InB3PSb3 (Pmm2)

This crystal was derived from InAl3PSb3 (Pmm2; itself made from AlSb by substitution) by replacing Al by B.

We optimised the atoms and lattice with plane-wave r2SCAN in our DFT code, keeping the symmetry. For comparison we relaxed it with PBEsol (our DFT code) and the machine-learned potential PET-OMat-S.

Computing times, on virtual CPUs of a shared AMD EPYC server
Method | k-points | One run
r2SCAN (our DFT code) | 10×10×4 | 2.5 min on 1 CPU
r2SCAN (VASP) | 10×10×4 | not given
PBEsol (our DFT code) | 10×10×4 | 90 s on 1 CPU
r2SCAN+rVV10 (VASP) | 10×10×4 | not given
OFR2 (VASP) | 10×10×4 | not given
HSE06 (our DFT code) | 10×10×4 | 77 s on 8 CPUs
PET-OMat-S | n/a | under 1 s on 1 CPU
One run is the wall time to compute the 8-atom cell from scratch, at fixed geometry with those k-points, plus any analysis of its bands, orbitals and charges, which differs between methods.

An atom moved by 1.0 Å as the cell relaxed, so its bonds may not be those that it was built with. The cell's proportions changed by 45% as it relaxed. A machine-learned potential finds that this structure, once disturbed, distorts and gains at least 27 meV per atom. The formation energy's elemental references include orthorhombic P. The density of states is a broadened average over interpolated bands, and can be 20% or more from the value at the Fermi level itself.

Method | Formation energy (eV/atom) | Volume per atom (Å³) | Density of states at E_F (states/eV per atom) | Highest phonon at Γ (cm⁻¹)
r2SCAN | 0.232 | 20.68 | 0.23 | 682
PBEsol | 0.262 | 20.12 | 0.28 | 672
PET-OMat-S | 0.258 | 20.88 | n/a | 653

It has no band gap in r2SCAN, and the states at the Fermi level are mainly Sb p, In p and B p. It has none in HSE06 either.

At 0 K, r2SCAN finds no imaginary vibration at the zone centre, though PBEsol finds it unstable against strain. In r2SCAN it is unstable against its elements.

The crystal is orthorhombic (Pmm2). Its primitive cell in extended XYZ format, in Å:
8
Lattice="3.4071 0 0 0 3.4666 0 0 0 14.006" pbc="T T T"
B 0 0 13.01
B 0 0 8.087
B 1.704 1.733 10.215
P 1.704 0 9.162
In 1.704 1.733 3.754
Sb 1.704 0 0.467
Sb 0 1.733 6.665
Sb 0 1.733 11.666